Relaxed structures: Ag5InSn

One point defect at a time was put into Ag5InSn: Sn-on-Ag antisite (12-fold site); In vacancy; Sn vacancy. The perfect cell has 28 atoms. Its lattice was held, and the atoms relaxed.

Ag5InSn (P4/mmm), relaxed in PBEsol:
{"group": "P4/mmm", "cell": {"a": 4.136, "c": 7.98}, "sites": [["Ag", "1a", 0, 0, 0], ["Ag", "4i", 0, 0.5, 0.2585], ["In", "1c", 0.5, 0.5, 0], ["Sn", "1b", 0, 0, 0.5]]}

A neutral Sn-on-Ag antisite (12-fold site) in Ag5InSn (P4/mmm), 28-atom cell, relaxed in r2SCAN:
{"group": "I4/mmm", "cell": {"a": 8.371, "c": 16.117}, "sites": [["Ag", "2b", 0, 0, 0.5], ["Ag", "4c", 0, 0.5, 0], ["Ag", "16n", 0, 0.2504, 0.3704], ["Ag", "16n", 0, 0.2525, 0.1315], ["In", "8h", 0.2448, 0.2448, 0.5], ["Sn", "2a", 0, 0, 0], ["Sn", "4d", 0, 0.5, 0.25], ["Sn", "4e", 0, 0, 0.2511]]}

A neutral Sn-on-Ag antisite (12-fold site) in Ag5InSn (P4/mmm), 28-atom cell, relaxed in PBEsol:
{"group": "I4/mmm", "cell": {"a": 8.272, "c": 15.959}, "sites": [["Ag", "2b", 0, 0, 0.5], ["Ag", "4c", 0, 0.5, 0], ["Ag", "16n", 0, 0.2502, 0.3699], ["Ag", "16n", 0, 0.2526, 0.1306], ["In", "8h", 0.2435, 0.2435, 0.5], ["Sn", "2a", 0, 0, 0], ["Sn", "4d", 0, 0.5, 0.25], ["Sn", "4e", 0, 0, 0.2501]]}

A neutral In vacancy in Ag5InSn (P4/mmm), 28-atom cell, relaxed in r2SCAN:
{"group": "I4/mmm", "cell": {"a": 8.371, "c": 16.117}, "sites": [["Ag", "8h", 0.2415, 0.2415, 0], ["Ag", "16n", 0, 0.2467, 0.1283], ["Ag", "16n", 0, 0.2497, 0.3724], ["In", "2b", 0, 0, 0.5], ["In", "4c", 0, 0.5, 0], ["Sn", "8f", 0.25, 0.25, 0.25]]}

A neutral In vacancy in Ag5InSn (P4/mmm), 28-atom cell, relaxed in PBEsol:
{"group": "I4/mmm", "cell": {"a": 8.272, "c": 15.959}, "sites": [["Ag", "8h", 0.2428, 0.2428, 0.5], ["Ag", "16n", 0, 0.2455, 0.3722], ["Ag", "16n", 0, 0.2504, 0.1277], ["In", "2a", 0, 0, 0], ["In", "4c", 0, 0.5, 0], ["Sn", "8f", 0.25, 0.25, 0.25]]}

A neutral Sn vacancy in Ag5InSn (P4/mmm), 28-atom cell, relaxed in r2SCAN:
{"group": "I4/mmm", "cell": {"a": 8.371, "c": 16.117}, "sites": [["Ag", "4d", 0, 0.5, 0.25], ["Ag", "4e", 0, 0, 0.2422], ["Ag", "16n", 0, 0.2418, 0.1127], ["Ag", "16n", 0, 0.2507, 0.378], ["In", "8f", 0.25, 0.25, 0.25], ["Sn", "2b", 0, 0, 0.5], ["Sn", "4c", 0, 0.5, 0]]}

A neutral Sn vacancy in Ag5InSn (P4/mmm), 28-atom cell, relaxed in PBEsol:
{"group": "I4/mmm", "cell": {"a": 8.272, "c": 15.959}, "sites": [["Ag", "4d", 0, 0.5, 0.25], ["Ag", "4e", 0, 0, 0.2439], ["Ag", "16n", 0, 0.2422, 0.1136], ["Ag", "16n", 0, 0.2509, 0.3781], ["In", "8f", 0.25, 0.25, 0.25], ["Sn", "2b", 0, 0, 0.5], ["Sn", "4c", 0, 0.5, 0]]}
